Relaxed structures: CoPt2NiSi4

Shear strain was applied to CoPt2NiSi4 between [001] and [010]. The strain is the decrease of the right angle between them, in hundredths of a radian. Indices refer to the conventional cell of the ordered crystal (Pm). Only the atoms relaxed in the strained cells.

CoPt2NiSi4 (Pm), relaxed in PBEsol (VASP):
{"group": "Pm", "cell": {"a": 5.311, "b": 3.404, "c": 5.835, "beta": 90.14}, "sites": [["Co", "1b", 0.4947, 0.5, 0.6985], ["Ni", "1b", 0.9924, 0.5, 0.8021], ["Pt", "1a", 0.4998, 0, 0.3164], ["Pt", "1a", 0.9991, 0, 0.1817], ["Si", "1a", 0.1913, 0, 0.6085], ["Si", "1a", 0.675, 0, 0.8952], ["Si", "1b", 0.3269, 0.5, 0.0564], ["Si", "1b", 0.8208, 0.5, 0.4411]]}

CoPt2NiSi4 (Pm), +2.25% shear strain between [001] and [010], relaxed in PBEsol (VASP):
8
Lattice="-0.0127 -0.0001 -5.3105 -0.0383 -3.4038 0 -5.8351 -0.0656 0" pbc="T T T"
Ni -1.187 -1.716 -5.27
Pt -4.788 -0.061 -5.306
Si -3.291 -1.758 -4.358
Si -0.62 -0.016 -3.585
Pt -4.034 -3.447 -2.654
Co -1.784 -1.716 -2.627
Si -5.529 -1.751 -1.735
Si -2.325 -3.414 -1.016

CoPt2NiSi4 (Pm), +4.5% shear strain between [001] and [010], relaxed in PBEsol (VASP):
8
Lattice="-0.0127 -0.0003 -5.3105 -0.0766 -3.4038 0 -5.8351 -0.1313 0" pbc="T T T"
Ni -1.206 -1.73 -5.27
Pt -4.786 -0.121 -5.307
Si -3.309 -1.814 -4.357
Si -0.62 -0.032 -3.587
Pt -4.074 -3.49 -2.655
Co -1.802 -1.73 -2.627
Si -5.549 -1.8 -1.733
Si -2.363 -3.425 -1.018

CoPt2NiSi4 (Pm), +6.75% shear strain between [001] and [010], relaxed in PBEsol (VASP):
8
Lattice="-0.0127 -0.0004 -5.3105 -0.1149 -3.4038 0 -5.8351 -0.1969 0" pbc="T T T"
Ni -1.227 -1.743 -5.269
Pt -4.785 -0.181 -5.307
Si -3.327 -1.871 -4.354
Si -0.62 -0.048 -3.591
Pt -4.115 -3.534 -2.656
Co -1.819 -1.744 -2.627
Si -5.568 -1.848 -1.729
Si -2.402 -3.436 -1.02
